Relaxed structures: TiNbMoCo

Films of TiNbMoCo with (010) faces were cut to different thicknesses. Each has the bulk's composition, and bare surfaces. Indices refer to the conventional cell of the ordered crystal (Imm2). The in-plane lattice was held at the bulk's, and all atoms relaxed.

The (010) surface of TiNbMoCo (Imm2), 4.3 Å film, relaxed in r2SCAN:
8
Lattice="8.7814 0 0 0 3.2108 0 0 0 15.1251" pbc="T T F"
Ti 0.106 0 6.29
Nb 6.289 1.605 6.484
Mo 2.433 1.605 6.781
Co 4.344 0 7.145
Co 8.735 1.605 7.981
Mo 6.823 0 8.344
Nb 1.898 0 8.641
Ti 4.497 1.605 8.835

The (010) surface of TiNbMoCo (Imm2), 4.3 Å film, relaxed in PBEsol:
8
Lattice="8.6588 0 0 0 3.1853 0 0 0 15.1251" pbc="T T F"
Ti 0.101 0 6.286
Nb 6.215 1.593 6.487
Mo 2.384 1.593 6.764
Co 4.288 0 7.129
Co 8.618 1.593 7.997
Mo 6.713 0 8.361
Nb 1.885 0 8.638
Ti 4.431 1.593 8.839

The (010) surface of TiNbMoCo (Imm2), 6.4 Å film, relaxed in r2SCAN:
12
Lattice="8.7814 0 0 0 3.2108 0 0 0 17.2503" pbc="T T F"
Ti 0.082 0 6.504
Mo 2.266 1.605 6.518
Nb 6.469 1.605 6.502
Co 4.355 0 6.83
Nb 2.09 0 8.625
Mo 6.679 0 8.625
Ti 4.421 1.605 8.625
Co 8.763 1.605 8.625
Co 4.355 0 10.42
Ti 0.082 0 10.746
Mo 2.266 1.605 10.732
Nb 6.469 1.605 10.748

The (010) surface of TiNbMoCo (Imm2), 6.4 Å film, relaxed in PBEsol:
12
Lattice="8.6588 0 0 0 3.1853 0 0 0 17.2503" pbc="T T F"
Ti 0.076 0 6.49
Mo 2.226 1.593 6.532
Nb 6.391 1.593 6.509
Co 4.299 0 6.825
Nb 2.056 0 8.625
Mo 6.586 0 8.625
Ti 4.36 1.593 8.625
Co 8.636 1.593 8.625
Co 4.299 0 10.425
Mo 2.226 1.593 10.718
Nb 6.391 1.593 10.742
Ti 0.076 0 10.76

The (010) surface of TiNbMoCo (Imm2), 8.5 Å film, relaxed in r2SCAN:
16
Lattice="8.7814 0 0 0 3.2108 0 0 0 19.3754" pbc="T T F"
Ti 0.099 0 6.512
Nb 6.411 1.605 6.476
Mo 2.325 1.605 6.593
Co 4.338 0 6.889
Co 8.771 1.605 8.449
Mo 6.66 0 8.498
Nb 2.11 0 8.652
Ti 4.411 1.605 8.687
Ti 0.02 0 10.689
Nb 6.501 1.605 10.723
Co 4.381 0 10.926
Mo 2.269 1.605 10.878
Co 8.728 1.605 12.486
Mo 6.716 0 12.782
Nb 2.02 0 12.9
Ti 4.49 1.605 12.864

The (010) surface of TiNbMoCo (Imm2), 8.5 Å film, relaxed in PBEsol:
16
Lattice="8.6588 0 0 0 3.1853 0 0 0 19.3754" pbc="T T F"
Ti 0.097 0 6.491
Nb 6.326 1.593 6.482
Mo 2.283 1.593 6.602
Co 4.283 0 6.883
Co 8.646 1.593 8.44
Mo 6.573 0 8.503
Nb 2.076 0 8.658
Ti 4.349 1.593 8.69
Ti 0.02 0 10.685
Nb 6.406 1.593 10.717
Co 4.317 0 10.936
Mo 2.244 1.593 10.872
Co 8.612 1.593 12.493
Mo 6.613 0 12.773
Nb 1.997 0 12.894
Ti 4.426 1.593 12.884
